Relaxed structures: C6H4S4

Hydrostatic pressure was applied to C6H4S4. The atoms and the lattice relaxed at each pressure.

C6H4S4 (P-1), at 2 GPa, relaxed in r2SCAN+D3(BJ):
{"group": "P-1", "cell": {"a": 7.414, "b": 8.118, "c": 12.261, "alpha": 101.0, "beta": 99.82, "gamma": 96.64}, "sites": [["C", "2i", 0.0018, 0.4378, 0.0294], ["C", "2i", 0.0476, 0.8439, 0.9069], ["C", "2i", 0.06, 0.2646, 0.1822], ["C", "2i", 0.0636, 0.9625, 0.4752], ["C", "2i", 0.1519, 0.4513, 0.6228], ["C", "2i", 0.269, 0.8546, 0.3378], ["C", "2i", 0.2741, 0.564, 0.7026], ["C", "2i", 0.3519, 0.8322, 0.4381], ["C", "2i", 0.3653, 0.3234, 0.9118], ["C", "2i", 0.3752, 0.2194, 0.8152], ["C", "2i", 0.4385, 0.5014, 0.5348], ["C", "2i", 0.4682, 0.0565, 0.9706], ["H", "2i", 0.0142, 0.4035, 0.6314], ["H", "2i", 0.0955, 0.9751, 0.9086], ["H", "2i", 0.1079, 0.2318, 0.2623], ["H", "2i", 0.2486, 0.6223, 0.7841], ["H", "2i", 0.3212, 0.827, 0.2606], ["H", "2i", 0.3265, 0.4485, 0.9184], ["H", "2i", 0.3443, 0.2489, 0.7325], ["H", "2i", 0.4824, 0.7858, 0.4537], ["S", "2i", 0.0625, 0.936, 0.3298], ["S", "2i", 0.1133, 0.769, 0.0288], ["S", "2i", 0.1243, 0.4706, 0.1689], ["S", "2i", 0.219, 0.3773, 0.4959], ["S", "2i", 0.2428, 0.883, 0.552], ["S", "2i", 0.4119, 0.2496, 0.036], ["S", "2i", 0.4316, 0.0194, 0.8226], ["S", "2i", 0.4886, 0.6257, 0.6722]]}

C6H4S4 (P-1), at 2 GPa, relaxed in rVV10:
{"group": "P-1", "cell": {"a": 7.441, "b": 8.17, "c": 12.278, "alpha": 101.1, "beta": 100.14, "gamma": 96.34}, "sites": [["C", "2i", 0.0022, 0.4379, 0.0295], ["C", "2i", 0.0463, 0.844, 0.9064], ["C", "2i", 0.0622, 0.2641, 0.1834], ["C", "2i", 0.0636, 0.9627, 0.4749], ["C", "2i", 0.1509, 0.4513, 0.6232], ["C", "2i", 0.2688, 0.8545, 0.3361], ["C", "2i", 0.273, 0.5642, 0.7036], ["C", "2i", 0.3532, 0.8319, 0.4367], ["C", "2i", 0.3651, 0.325, 0.9116], ["C", "2i", 0.3739, 0.221, 0.8144], ["C", "2i", 0.4384, 0.5014, 0.5348], ["C", "2i", 0.4684, 0.0567, 0.9706], ["H", "2i", 0.0133, 0.4033, 0.6317], ["H", "2i", 0.0945, 0.975, 0.9081], ["H", "2i", 0.1106, 0.2312, 0.264], ["H", "2i", 0.2479, 0.6227, 0.7856], ["H", "2i", 0.3207, 0.8278, 0.2584], ["H", "2i", 0.3263, 0.4504, 0.9185], ["H", "2i", 0.3421, 0.2506, 0.7312], ["H", "2i", 0.4847, 0.7858, 0.4523], ["S", "2i", 0.0608, 0.9364, 0.328], ["S", "2i", 0.1134, 0.7695, 0.0296], ["S", "2i", 0.1275, 0.4704, 0.1702], ["S", "2i", 0.2179, 0.3762, 0.4951], ["S", "2i", 0.2448, 0.8821, 0.552], ["S", "2i", 0.4133, 0.2513, 0.037], ["S", "2i", 0.4302, 0.0197, 0.8211], ["S", "2i", 0.4883, 0.6268, 0.6735]]}

C6H4S4 (P-1), at 4 GPa, relaxed in r2SCAN+D3(BJ):
{"group": "P-1", "cell": {"a": 7.197, "b": 8.041, "c": 11.972, "alpha": 100.85, "beta": 99.75, "gamma": 97.37}, "sites": [["C", "2i", 0.0038, 0.4365, 0.0294], ["C", "2i", 0.0449, 0.8489, 0.9072], ["C", "2i", 0.0646, 0.9614, 0.4747], ["C", "2i", 0.0666, 0.261, 0.1841], ["C", "2i", 0.141, 0.4499, 0.6251], ["C", "2i", 0.267, 0.5656, 0.7063], ["C", "2i", 0.2728, 0.8484, 0.3351], ["C", "2i", 0.357, 0.8262, 0.438], ["C", "2i", 0.367, 0.3243, 0.9072], ["C", "2i", 0.3744, 0.2171, 0.809], ["C", "2i", 0.4361, 0.5017, 0.5352], ["C", "2i", 0.4681, 0.0564, 0.9695], ["H", "2i", 0.001, 0.5989, 0.3658], ["H", "2i", 0.094, 0.9817, 0.9088], ["H", "2i", 0.1158, 0.2272, 0.2656], ["H", "2i", 0.2407, 0.6259, 0.7891], ["H", "2i", 0.3254, 0.8175, 0.2563], ["H", "2i", 0.3289, 0.4506, 0.9127], ["H", "2i", 0.3427, 0.2451, 0.7238], ["H", "2i", 0.4902, 0.779, 0.4542], ["S", "2i", 0.0643, 0.9342, 0.3262], ["S", "2i", 0.1125, 0.7731, 0.0315], ["S", "2i", 0.1349, 0.4691, 0.1707], ["S", "2i", 0.21, 0.3743, 0.4957], ["S", "2i", 0.2444, 0.8787, 0.5538], ["S", "2i", 0.4146, 0.2523, 0.0351], ["S", "2i", 0.4273, 0.0148, 0.8184], ["S", "2i", 0.4875, 0.6296, 0.6745]]}

C6H4S4 (P-1), at 4 GPa, relaxed in rVV10:
{"group": "P-1", "cell": {"a": 7.22, "b": 8.089, "c": 12.005, "alpha": 100.79, "beta": 99.87, "gamma": 97.26}, "sites": [["C", "2i", 0.0041, 0.4365, 0.0293], ["C", "2i", 0.0437, 0.8493, 0.9067], ["C", "2i", 0.0647, 0.9617, 0.4746], ["C", "2i", 0.0691, 0.2601, 0.1846], ["C", "2i", 0.1394, 0.4496, 0.6254], ["C", "2i", 0.2653, 0.5659, 0.7066], ["C", "2i", 0.272, 0.8473, 0.3337], ["C", "2i", 0.3581, 0.826, 0.4368], ["C", "2i", 0.3674, 0.3259, 0.9072], ["C", "2i", 0.3736, 0.219, 0.8085], ["C", "2i", 0.436, 0.5017, 0.5352], ["C", "2i", 0.4683, 0.0566, 0.9695], ["H", "2i", 0.0027, 0.5996, 0.3654], ["H", "2i", 0.0932, 0.9821, 0.9084], ["H", "2i", 0.1191, 0.2258, 0.2663], ["H", "2i", 0.2392, 0.6263, 0.7897], ["H", "2i", 0.3239, 0.8161, 0.2543], ["H", "2i", 0.3297, 0.4526, 0.9132], ["H", "2i", 0.3414, 0.2475, 0.7231], ["H", "2i", 0.4924, 0.7794, 0.4529], ["S", "2i", 0.0622, 0.9336, 0.3248], ["S", "2i", 0.1125, 0.7738, 0.0321], ["S", "2i", 0.138, 0.4688, 0.1712], ["S", "2i", 0.209, 0.3731, 0.4954], ["S", "2i", 0.2468, 0.8791, 0.554], ["S", "2i", 0.4159, 0.2536, 0.036], ["S", "2i", 0.4261, 0.0154, 0.8172], ["S", "2i", 0.4872, 0.6308, 0.6752]]}

C6H4S4 (P-1), at 4 GPa, relaxed in HSE06+D3(BJ):
{"group": "P-1", "cell": {"a": 7.144, "b": 8.011, "c": 11.937, "alpha": 100.95, "beta": 99.96, "gamma": 97.29}, "sites": [["C", "2i", 0.004, 0.4365, 0.0292], ["C", "2i", 0.0446, 0.8489, 0.9077], ["C", "2i", 0.065, 0.9616, 0.4749], ["C", "2i", 0.0673, 0.2609, 0.1838], ["C", "2i", 0.1404, 0.4495, 0.625], ["C", "2i", 0.2664, 0.5664, 0.7059], ["C", "2i", 0.2744, 0.8489, 0.3358], ["C", "2i", 0.3586, 0.8263, 0.4386], ["C", "2i", 0.3669, 0.3246, 0.907], ["C", "2i", 0.3734, 0.2171, 0.8088], ["C", "2i", 0.4361, 0.5018, 0.5352], ["C", "2i", 0.4682, 0.0564, 0.9694], ["H", "2i", 0.0023, 0.5999, 0.3658], ["H", "2i", 0.0939, 0.9822, 0.9095], ["H", "2i", 0.1166, 0.2267, 0.2655], ["H", "2i", 0.2397, 0.6271, 0.7888], ["H", "2i", 0.3277, 0.8184, 0.2569], ["H", "2i", 0.3289, 0.4514, 0.9124], ["H", "2i", 0.341, 0.2453, 0.7234], ["H", "2i", 0.4926, 0.7785, 0.4549], ["S", "2i", 0.0652, 0.9354, 0.3267], ["S", "2i", 0.1125, 0.7731, 0.0322], ["S", "2i", 0.136, 0.4693, 0.1705], ["S", "2i", 0.2099, 0.3734, 0.4957], ["S", "2i", 0.245, 0.8781, 0.5541], ["S", "2i", 0.4153, 0.2529, 0.0351], ["S", "2i", 0.4269, 0.0146, 0.8182], ["S", "2i", 0.4875, 0.6314, 0.6742]]}
